Relaxed structures: Pb2ZrTaO6

Biaxial strain was applied to Pb2ZrTaO6 in the (001) plane. Positive strain is tensile. The atoms and the rest of the lattice relaxed, so that the only stress is the imposed one.

Pb2ZrTaO6 (P4/mmm), relaxed in WC (SIESTA):
{"group": "P4/mmm", "cell": {"a": 5.805, "c": 4.099}, "sites": [["O", "1a", 0, 0, 0], ["O", "1c", 0.5, 0.5, 0], ["O", "4k", 0.2573, 0.2573, 0.5], ["Pb", "2f", 0, 0.5, 0], ["Ta", "1d", 0.5, 0.5, 0.5], ["Zr", "1b", 0, 0, 0.5]]}

Pb2ZrTaO6 (P4/mmm), -0.75% biaxial strain in the (001) plane, relaxed in r2SCAN (VASP):
{"group": "P4/mmm", "cell": {"a": 5.777, "c": 4.128}, "sites": [["O", "1a", 0, 0, 0], ["O", "1c", 0.5, 0.5, 0], ["O", "4k", 0.257, 0.257, 0.5], ["Pb", "2f", 0, 0.5, 0], ["Ta", "1d", 0.5, 0.5, 0.5], ["Zr", "1b", 0, 0, 0.5]]}

Pb2ZrTaO6 (P4/mmm), -0.75% biaxial strain in the (001) plane, relaxed in PBEsol (Quantum ESPRESSO):
{"group": "P4/mmm", "cell": {"a": 5.749, "c": 4.106}, "sites": [["O", "1a", 0, 0, 0], ["O", "1c", 0.5, 0.5, 0], ["O", "4k", 0.2566, 0.2566, 0.5], ["Pb", "2f", 0, 0.5, 0], ["Ta", "1d", 0.5, 0.5, 0.5], ["Zr", "1b", 0, 0, 0.5]]}

Pb2ZrTaO6 (P4/mmm), -0.75% biaxial strain in the (001) plane, relaxed in WC (SIESTA):
{"group": "P4/mmm", "cell": {"a": 5.762, "c": 4.117}, "sites": [["O", "1a", 0, 0, 0], ["O", "1c", 0.5, 0.5, 0], ["O", "4k", 0.257, 0.257, 0.5], ["Pb", "2f", 0, 0.5, 0], ["Ta", "1d", 0.5, 0.5, 0.5], ["Zr", "1b", 0, 0, 0.5]]}

Pb2ZrTaO6 (P4/mmm), -1.5% biaxial strain in the (001) plane, relaxed in r2SCAN (VASP):
{"group": "P4/mmm", "cell": {"a": 5.734, "c": 4.149}, "sites": [["O", "1a", 0, 0, 0], ["O", "1c", 0.5, 0.5, 0], ["O", "4k", 0.2567, 0.2567, 0.5], ["Pb", "2f", 0, 0.5, 0], ["Ta", "1d", 0.5, 0.5, 0.5], ["Zr", "1b", 0, 0, 0.5]]}

Pb2ZrTaO6 (P4/mmm), -1.5% biaxial strain in the (001) plane, relaxed in PBEsol (Quantum ESPRESSO):
{"group": "P4/mmm", "cell": {"a": 5.706, "c": 4.127}, "sites": [["O", "1a", 0, 0, 0], ["O", "1c", 0.5, 0.5, 0], ["O", "4k", 0.2563, 0.2563, 0.5], ["Pb", "2f", 0, 0.5, 0], ["Ta", "1d", 0.5, 0.5, 0.5], ["Zr", "1b", 0, 0, 0.5]]}

Pb2ZrTaO6 (P4/mmm), -1.5% biaxial strain in the (001) plane, relaxed in WC (SIESTA):
{"group": "P4/mmm", "cell": {"a": 5.718, "c": 4.138}, "sites": [["O", "1a", 0, 0, 0], ["O", "1c", 0.5, 0.5, 0], ["O", "4k", 0.2567, 0.2567, 0.5], ["Pb", "2f", 0, 0.5, 0], ["Ta", "1d", 0.5, 0.5, 0.5], ["Zr", "1b", 0, 0, 0.5]]}

Pb2ZrTaO6 (P4/mmm), -2.25% biaxial strain in the (001) plane, relaxed in r2SCAN (VASP):
{"group": "P4/mmm", "cell": {"a": 5.69, "c": 4.171}, "sites": [["O", "1a", 0, 0, 0], ["O", "1c", 0.5, 0.5, 0], ["O", "4k", 0.2563, 0.2563, 0.5], ["Pb", "2f", 0, 0.5, 0], ["Ta", "1d", 0.5, 0.5, 0.5], ["Zr", "1b", 0, 0, 0.5]]}

Pb2ZrTaO6 (P4/mmm), -2.25% biaxial strain in the (001) plane, relaxed in PBEsol (Quantum ESPRESSO):
{"group": "P4/mmm", "cell": {"a": 5.662, "c": 4.148}, "sites": [["O", "1a", 0, 0, 0], ["O", "1c", 0.5, 0.5, 0], ["O", "4k", 0.256, 0.256, 0.5], ["Pb", "2f", 0, 0.5, 0], ["Ta", "1d", 0.5, 0.5, 0.5], ["Zr", "1b", 0, 0, 0.5]]}

Pb2ZrTaO6 (P4/mmm), -2.25% biaxial strain in the (001) plane, relaxed in WC (SIESTA):
{"group": "P4/mmm", "cell": {"a": 5.675, "c": 4.159}, "sites": [["O", "1a", 0, 0, 0], ["O", "1c", 0.5, 0.5, 0], ["O", "4k", 0.2564, 0.2564, 0.5], ["Pb", "2f", 0, 0.5, 0], ["Ta", "1d", 0.5, 0.5, 0.5], ["Zr", "1b", 0, 0, 0.5]]}

Pb2ZrTaO6 (P4/mmm), -2.25% biaxial strain in the (001) plane, other dimensions held, relaxed in r2SCAN (VASP):
{"group": "P4/mmm", "cell": {"a": 5.69, "c": 4.108}, "sites": [["O", "1a", 0, 0, 0], ["O", "1c", 0.5, 0.5, 0], ["O", "4k", 0.2563, 0.2563, 0.5], ["Pb", "2f", 0, 0.5, 0], ["Ta", "1d", 0.5, 0.5, 0.5], ["Zr", "1b", 0, 0, 0.5]]}

Pb2ZrTaO6 (P4/mmm), -2.25% biaxial strain in the (001) plane, other dimensions held, relaxed in PBEsol (Quantum ESPRESSO):
{"group": "P4/mmm", "cell": {"a": 5.662, "c": 4.087}, "sites": [["O", "1a", 0, 0, 0], ["O", "1c", 0.5, 0.5, 0], ["O", "4k", 0.256, 0.256, 0.5], ["Pb", "2f", 0, 0.5, 0], ["Ta", "1d", 0.5, 0.5, 0.5], ["Zr", "1b", 0, 0, 0.5]]}

Pb2ZrTaO6 (P4/mmm), -2.25% biaxial strain in the (001) plane, other dimensions held, relaxed in WC (SIESTA):
{"group": "P4/mmm", "cell": {"a": 5.675, "c": 4.099}, "sites": [["O", "1a", 0, 0, 0], ["O", "1c", 0.5, 0.5, 0], ["O", "4k", 0.2563, 0.2563, 0.5], ["Pb", "2f", 0, 0.5, 0], ["Ta", "1d", 0.5, 0.5, 0.5], ["Zr", "1b", 0, 0, 0.5]]}
